Relaxed structures: YSbS3

Films of YSbS3 with (010) faces were cut to different thicknesses. Each has the bulk's composition, and bare surfaces. Indices refer to the conventional cell of the ordered crystal (P21/m). The in-plane lattice was held at the bulk's, and all atoms relaxed.

YSbS3 (P21/m), relaxed in HSE06:
{"group": "P2_1/m", "cell": {"a": 7.531, "b": 3.994, "c": 7.69, "beta": 94.73}, "sites": [["S", "2e", 0.1297, 0.75, 0.6269], ["S", "2e", 0.1885, 0.25, 0.0281], ["S", "2e", 0.4623, 0.75, 0.3319], ["Sb", "2e", 0.4094, 0.75, 0.8229], ["Y", "2e", 0.084, 0.75, 0.2383]]}

YSbS3 (P21/m), relaxed in PBEsol:
{"group": "P2_1/m", "cell": {"a": 7.444, "b": 3.966, "c": 7.574, "beta": 94.4}, "sites": [["S", "2e", 0.1277, 0.75, 0.6255], ["S", "2e", 0.1895, 0.25, 0.0248], ["S", "2e", 0.4613, 0.75, 0.3371], ["Sb", "2e", 0.4108, 0.75, 0.8278], ["Y", "2e", 0.0867, 0.75, 0.2434]]}

The (010) surface of YSbS3 (P21/m), 6.1 Å film, relaxed in HSE06:
15
Lattice="7.6905 -0.0525 0 -0.5687 7.509 0 0 0 17.0563" pbc="T T F"
S 0.753 2.036 4.828
Sb 6.669 2.739 6.236
S 4.958 1.018 6.259
Y 2.137 0.786 6.639
S -0.336 6.473 6.581
S 0.236 1.823 8.528
S 5.432 4.474 8.528
Sb 0.209 5.114 8.528
S 2.616 6.772 8.528
Y 5.325 7.125 8.528
Y 2.137 0.786 10.418
S -0.336 6.473 10.475
S 4.958 1.018 10.798
Sb 6.669 2.739 10.82
S 0.753 2.036 12.228

The (010) surface of YSbS3 (P21/m), 6.1 Å film, relaxed in PBEsol:
15
Lattice="7.5741 -0.0318 0 -0.5405 7.4256 0 0 0 17.0563" pbc="T T F"
S 0.758 2.066 4.869
S 4.85 1.019 6.329
Sb 6.534 2.8 6.293
S -0.321 6.369 6.573
Y 2.097 0.796 6.659
S 0.258 1.791 8.528
S 5.362 4.368 8.528
Sb 0.34 5.043 8.528
S 2.596 6.634 8.528
Y 5.286 7.022 8.528
Y 2.097 0.796 10.398
S -0.321 6.369 10.483
S 4.85 1.019 10.727
Sb 6.534 2.8 10.763
S 0.758 2.066 12.187

The (010) surface of YSbS3 (P21/m), 6.1 Å film, relaxed in r2SCAN:
15
Lattice="7.7259 -0.0295 0 -0.5487 7.5333 0 0 0 17.0563" pbc="T T F"
S 0.757 2.055 4.826
Sb 6.68 2.779 6.221
S 4.964 1.045 6.281
Y 2.141 0.796 6.637
S -0.301 6.485 6.572
S 0.238 1.826 8.528
S 5.505 4.493 8.528
Sb 0.276 5.135 8.528
S 2.653 6.785 8.528
Y 5.375 7.154 8.528
Y 2.141 0.796 10.419
S -0.301 6.485 10.484
S 4.964 1.045 10.775
Sb 6.68 2.779 10.835
S 0.757 2.055 12.23

The (010) surface of YSbS3 (P21/m), 8.1 Å film, relaxed in HSE06:
20
Lattice="7.6905 -0.0525 0 -0.5687 7.509 0 0 0 19.0845" pbc="T T F"
S 2.167 3.431 6.183
S 4.787 0.863 6.332
S -0.205 6.329 6.326
Y 2.05 0.842 6.89
Sb 6.172 2.827 6.924
Sb 1.008 4.715 7.839
Y 5.373 6.805 8.176
S -0.039 1.465 8.532
S 4.926 4.106 8.459
S 2.442 6.597 8.702
S 4.68 0.86 10.383
S 2.196 3.351 10.626
S 7.161 5.991 10.552
Y 1.749 0.651 10.908
Sb 6.114 2.742 11.246
Sb 0.95 4.63 12.16
Y 5.071 6.614 12.194
S 7.326 1.128 12.758
S 2.335 6.594 12.752
S 4.954 4.025 12.902

The (010) surface of YSbS3 (P21/m), 8.1 Å film, relaxed in PBEsol:
20
Lattice="7.5741 -0.0318 0 -0.5405 7.4256 0 0 0 19.0845" pbc="T T F"
S 4.716 0.783 6.318
S 2.144 3.297 6.323
S -0.224 6.163 6.437
Y 2.028 0.719 6.939
Sb 6.091 2.777 6.925
Sb 0.996 4.549 8.038
Y 5.29 6.712 8.217
S 4.834 4.026 8.522
S -0.022 1.42 8.586
S 2.451 6.48 8.799
S 4.582 0.914 10.285
S 7.055 5.974 10.499
S 2.199 3.368 10.563
Y 1.743 0.682 10.867
Sb 6.037 2.845 11.046
Y 5.006 6.675 12.145
Sb 0.943 4.617 12.16
S 7.258 1.231 12.647
S 4.889 4.097 12.762
S 2.317 6.611 12.766

The (010) surface of YSbS3 (P21/m), 8.1 Å film, relaxed in r2SCAN:
20
Lattice="7.7259 -0.0295 0 -0.5487 7.5333 0 0 0 19.0845" pbc="T T F"
S 2.195 3.428 6.185
S 4.815 0.866 6.34
S -0.183 6.348 6.322
Y 2.072 0.83 6.889
Sb 6.212 2.845 6.909
Sb 1.031 4.722 7.836
Y 5.428 6.842 8.192
S 4.959 4.136 8.436
S -0.017 1.461 8.54
S 2.48 6.612 8.711
S 4.697 0.892 10.374
S 7.194 6.043 10.545
S 2.218 3.368 10.648
Y 1.749 0.662 10.892
Sb 6.146 2.782 11.248
Sb 0.965 4.658 12.176
Y 5.105 6.673 12.195
S 2.362 6.637 12.745
S 7.36 1.155 12.762
S 4.982 4.076 12.899

The (010) surface of YSbS3 (P21/m), 10.1 Å film, relaxed in HSE06:
25
Lattice="7.6905 -0.0525 0 -0.5687 7.509 0 0 0 21.1126" pbc="T T F"
Sb 4.668 3.228 6.317
S 4.679 0.808 6.389
S 2.205 3.327 6.399
S -0.32 6.151 6.534
Y 1.945 0.575 6.837
Y 5.548 6.835 8.408
Sb 1.031 4.551 8.488
S 0.175 1.452 8.602
S 5.104 4.042 8.57
S 2.551 6.5 8.648
Y 1.922 0.68 10.556
S 4.924 0.841 10.556
Sb 6.356 2.807 10.556
S 2.231 3.412 10.556
S 7.184 6.013 10.556
S 0.175 1.452 12.511
S 5.104 4.042 12.542
S 2.551 6.5 12.465
Sb 1.031 4.551 12.624
Y 5.548 6.835 12.705
Y 1.945 0.575 14.276
S -0.32 6.151 14.579
S 4.679 0.808 14.724
S 2.205 3.327 14.714
Sb 4.668 3.228 14.795

The (010) surface of YSbS3 (P21/m), 10.1 Å film, relaxed in PBEsol:
25
Lattice="7.5741 -0.0318 0 -0.5405 7.4256 0 0 0 21.1126" pbc="T T F"
Sb 4.632 3.221 6.337
S 4.647 0.784 6.385
S 2.155 3.298 6.363
S -0.304 6.061 6.57
Y 1.94 0.579 6.856
Y 5.43 6.776 8.443
Sb 0.981 4.502 8.462
S 0.165 1.443 8.6
S 5.015 4.027 8.607
S 2.549 6.444 8.665
Y 1.932 0.689 10.556
S 4.846 0.85 10.556
Sb 6.357 2.807 10.556
S 2.196 3.355 10.556
S 7.095 5.959 10.556
S 2.549 6.444 12.447
S 0.165 1.443 12.513
S 5.015 4.027 12.505
Sb 0.981 4.502 12.65
Y 5.43 6.776 12.67
Y 1.94 0.579 14.257
S -0.304 6.061 14.543
S 4.647 0.784 14.728
S 2.155 3.298 14.75
Sb 4.632 3.221 14.776

The (010) surface of YSbS3 (P21/m), 10.1 Å film, relaxed in r2SCAN:
25
Lattice="7.7259 -0.0295 0 -0.5487 7.5333 0 0 0 21.1126" pbc="T T F"
Sb 4.702 3.249 6.309
S 4.709 0.819 6.39
S 2.227 3.344 6.381
S -0.299 6.177 6.523
Y 1.957 0.583 6.83
Y 5.589 6.877 8.403
Sb 1.055 4.575 8.477
S 0.172 1.455 8.593
S 5.133 4.078 8.566
S 2.584 6.529 8.644
Y 1.937 0.692 10.556
S 4.941 0.86 10.556
Sb 6.381 2.83 10.556
S 2.261 3.419 10.556
S 7.237 6.059 10.556
S 0.172 1.455 12.52
S 5.133 4.078 12.547
S 2.584 6.529 12.469
Sb 1.055 4.575 12.635
Y 5.589 6.877 12.71
Y 1.957 0.583 14.283
S -0.299 6.177 14.59
S 4.709 0.819 14.722
S 2.227 3.344 14.732
Sb 4.702 3.249 14.804

The (010) surface of YSbS3 (P21/m), 12.2 Å film, relaxed in HSE06:
30
Lattice="7.6905 -0.0525 0 -0.5687 7.509 0 0 0 23.1408" pbc="T T F"
S 4.228 0.942 6.008
S 2.204 3.689 6.165
Sb 4.892 3.267 6.379
S 7.205 6.287 6.358
Y 1.62 1.02 6.774
S 7.007 2.053 7.57
Sb 0.839 4.928 7.915
Y 5.098 7.251 8.137
S 4.469 4.338 8.599
S 2.245 6.92 8.58
S 6.901 6.526 10.058
Sb 6.031 3.365 10.322
S 4.698 1.161 10.388
S 1.929 3.186 10.766
Y 1.866 0.524 10.991
Y 5.256 6.933 12.15
S 5.192 4.271 12.375
Sb 1.091 4.092 12.819
S 2.424 6.296 12.752
S 0.221 0.931 13.083
S 2.653 3.119 14.541
S 4.877 0.537 14.56
Y 2.024 0.206 15.004
Sb 6.283 2.529 15.226
S 0.115 5.403 15.571
Y 5.502 6.436 16.367
S -0.083 1.17 16.782
Sb 2.23 4.19 16.761
S 4.918 3.768 16.976
S 2.894 6.515 17.133

The (010) surface of YSbS3 (P21/m), 12.2 Å film, relaxed in PBEsol:
30
Lattice="7.5741 -0.0318 0 -0.5405 7.4256 0 0 0 23.1408" pbc="T T F"
S 4.142 1 6.044
S 2.093 3.697 6.107
Sb 4.694 3.371 6.421
S 7.007 6.308 6.401
Y 1.543 1.061 6.81
S 6.88 2.154 7.681
Sb 0.78 4.903 7.957
Y 4.971 7.253 8.182
S 2.197 6.929 8.599
S 4.262 4.426 8.656
S 6.805 6.424 10.059
Sb 6.013 3.425 10.262
S 4.62 1.208 10.445
S 1.626 3.163 10.624
Y 1.838 0.532 10.973
Y 5.196 6.862 12.168
S 5.408 4.231 12.517
S 2.413 6.185 12.696
Sb 1.021 3.969 12.879
S 0.229 0.969 13.082
S 4.837 0.465 14.542
S 2.772 2.967 14.484
Y 2.063 0.141 14.959
Sb 6.254 2.491 15.184
S 0.154 5.24 15.459
Y 5.491 6.333 16.331
S 0.027 1.086 16.74
Sb 2.339 4.022 16.72
S 4.94 3.697 17.034
S 2.891 6.394 17.097

The (010) surface of YSbS3 (P21/m), 12.2 Å film, relaxed in r2SCAN:
30
Lattice="7.7259 -0.0295 0 -0.5487 7.5333 0 0 0 23.1408" pbc="T T F"
S 4.275 0.931 6.012
S 2.241 3.681 6.172
Sb 4.937 3.27 6.388
S -0.459 6.349 6.353
Y 1.649 1.001 6.769
S 7.071 2.055 7.597
Sb 0.864 4.931 7.923
Y 5.158 7.269 8.142
S 4.531 4.368 8.614
S 2.286 6.93 8.587
S 6.966 6.556 10.075
S 4.717 1.161 10.396
Sb 6.067 3.357 10.359
S 1.965 3.212 10.739
Y 1.874 0.54 10.979
Y 5.303 6.964 12.162
S 5.212 4.292 12.401
S 2.46 6.343 12.745
Sb 1.11 4.147 12.782
S 0.211 0.948 13.066
S 2.646 3.136 14.527
S 4.891 0.574 14.554
Y 2.019 0.235 14.999
Sb 6.313 2.573 15.218
S 0.106 5.449 15.544
Y 5.528 6.502 16.372
S 7.636 1.155 16.788
Sb 2.24 4.234 16.753
S 4.936 3.822 16.969
S 2.902 6.572 17.129
